Relaxed structures: KNbO3

Biaxial strain was applied to KNbO3 in the (0001) plane. Positive strain is tensile. Indices refer to the conventional cell of the ordered crystal (R3m). On the cubic axes of the simpler crystal in which K and Nb aren't told apart, (0001) is of the type {111}. The atoms and the rest of the lattice relaxed, so that the only stress is the imposed one.

KNbO3 (R3m), relaxed in RPBE (Quantum ESPRESSO):
{"group": "R3m", "cell": {"a": 5.81, "c": 7.177}, "sites": [["K", "3a", 0, 0, 0.0109], ["Nb", "3a", 0, 0, 0.4948], ["O", "9b", 0.0072, 0.5036, 0.0336]]}

KNbO3 (R3m), relaxed in PBE (SIESTA):
{"group": "R3m", "cell": {"a": 5.722, "c": 7.036}, "sites": [["K", "3a", 0, 0, 0.0141], ["Nb", "3a", 0, 0, 0.5019], ["O", "9b", 0.0018, 0.5009, 0.0302]]}

KNbO3 (R3m), -0.75% biaxial strain in the (0001) plane, relaxed in PBEsol (VASP):
{"group": "R3m", "cell": {"a": 5.614, "c": 6.979}, "sites": [["K", "3a", 0, 0, 0.015], ["Nb", "3a", 0, 0, 0.505], ["O", "9b", 0.1667, 0.3334, 0.3622]]}

KNbO3 (R3m), -0.75% biaxial strain in the (0001) plane, relaxed in RPBE (Quantum ESPRESSO):
{"group": "R3m", "cell": {"a": 5.766, "c": 7.192}, "sites": [["K", "3a", 0, 0, 0.0114], ["Nb", "3a", 0, 0, 0.4956], ["O", "9b", 0.0057, 0.5028, 0.0332]]}

KNbO3 (R3m), -0.75% biaxial strain in the (0001) plane, relaxed in LAK (VASP):
{"group": "R3m", "cell": {"a": 5.683, "c": 7.099}, "sites": [["K", "3a", 0, 0, 0.0113], ["Nb", "3a", 0, 0, 0.4974], ["O", "9b", 0.0026, 0.5013, 0.0326]]}

KNbO3 (R3m), -0.75% biaxial strain in the (0001) plane, relaxed in PBE (SIESTA):
{"group": "R3m", "cell": {"a": 5.681, "c": 7.066}, "sites": [["K", "3a", 0, 0, 0.0145], ["Nb", "3a", 0, 0, 0.5028], ["O", "9b", 0.0007, 0.5004, 0.0298]]}

KNbO3 (R3m), -1.5% biaxial strain in the (0001) plane, relaxed in PBEsol (VASP):
{"group": "R3m", "cell": {"a": 5.572, "c": 7.015}, "sites": [["K", "3a", 0, 0, 0.0152], ["Nb", "3a", 0, 0, 0.5057], ["O", "9b", 0.1672, 0.3343, 0.3619]]}

KNbO3 (R3m), -1.5% biaxial strain in the (0001) plane, relaxed in RPBE (Quantum ESPRESSO):
{"group": "R3m", "cell": {"a": 5.723, "c": 7.211}, "sites": [["K", "3a", 0, 0, 0.0117], ["Nb", "3a", 0, 0, 0.4965], ["O", "9b", 0.0042, 0.5021, 0.0328]]}

KNbO3 (R3m), -1.5% biaxial strain in the (0001) plane, relaxed in LAK (VASP):
{"group": "R3m", "cell": {"a": 5.64, "c": 7.131}, "sites": [["K", "3a", 0, 0, 0.0114], ["Nb", "3a", 0, 0, 0.498], ["O", "9b", 0.0014, 0.5007, 0.0324]]}

KNbO3 (R3m), -1.5% biaxial strain in the (0001) plane, relaxed in PBE (SIESTA):
{"group": "R3m", "cell": {"a": 5.638, "c": 7.099}, "sites": [["K", "3a", 0, 0, 0.0147], ["Nb", "3a", 0, 0, 0.5037], ["O", "9b", 0.1668, 0.3336, 0.3627]]}

KNbO3 (R3m), -2.25% biaxial strain in the (0001) plane, relaxed in PBEsol (VASP):
{"group": "R3m", "cell": {"a": 5.529, "c": 7.054}, "sites": [["K", "3a", 0, 0, 0.0154], ["Nb", "3a", 0, 0, 0.5064], ["O", "9b", 0.1676, 0.3351, 0.3616]]}

KNbO3 (R3m), -2.25% biaxial strain in the (0001) plane, relaxed in RPBE (Quantum ESPRESSO):
{"group": "R3m", "cell": {"a": 5.679, "c": 7.233}, "sites": [["K", "3a", 0, 0, 0.012], ["Nb", "3a", 0, 0, 0.4973], ["O", "9b", 0.0028, 0.5014, 0.0324]]}

KNbO3 (R3m), -2.25% biaxial strain in the (0001) plane, relaxed in LAK (VASP):
{"group": "R3m", "cell": {"a": 5.597, "c": 7.165}, "sites": [["K", "3a", 0, 0, 0.0115], ["Nb", "3a", 0, 0, 0.4985], ["O", "9b", 0.0002, 0.5001, 0.0322]]}

KNbO3 (R3m), -2.25% biaxial strain in the (0001) plane, relaxed in PBE (SIESTA):
{"group": "R3m", "cell": {"a": 5.595, "c": 7.135}, "sites": [["K", "3a", 0, 0, 0.0147], ["Nb", "3a", 0, 0, 0.5044], ["O", "9b", 0.1672, 0.3345, 0.3625]]}

KNbO3 (R3m), -2.25% biaxial strain in the (0001) plane, other dimensions held, relaxed in PBEsol (VASP):
{"group": "R3m", "cell": {"a": 5.529, "c": 6.946}, "sites": [["K", "3a", 0, 0, 0.0165], ["Nb", "3a", 0, 0, 0.5083], ["O", "9b", 0.1677, 0.3354, 0.3606]]}

KNbO3 (R3m), -2.25% biaxial strain in the (0001) plane, other dimensions held, relaxed in RPBE (Quantum ESPRESSO):
{"group": "R3m", "cell": {"a": 5.679, "c": 7.178}, "sites": [["K", "3a", 0, 0, 0.0127], ["Nb", "3a", 0, 0, 0.4983], ["O", "9b", 0.0024, 0.5012, 0.0318]]}

KNbO3 (R3m), -2.25% biaxial strain in the (0001) plane, other dimensions held, relaxed in LAK (VASP):
{"group": "R3m", "cell": {"a": 5.597, "c": 7.07}, "sites": [["K", "3a", 0, 0, 0.0127], ["Nb", "3a", 0, 0, 0.4998], ["O", "9b", 0.1667, 0.3334, 0.3647]]}

KNbO3 (R3m), -2.25% biaxial strain in the (0001) plane, other dimensions held, relaxed in PBE (SIESTA):
{"group": "R3m", "cell": {"a": 5.595, "c": 7.039}, "sites": [["K", "3a", 0, 0, 0.0163], ["Nb", "3a", 0, 0, 0.5064], ["O", "9b", 0.1673, 0.3347, 0.3613]]}
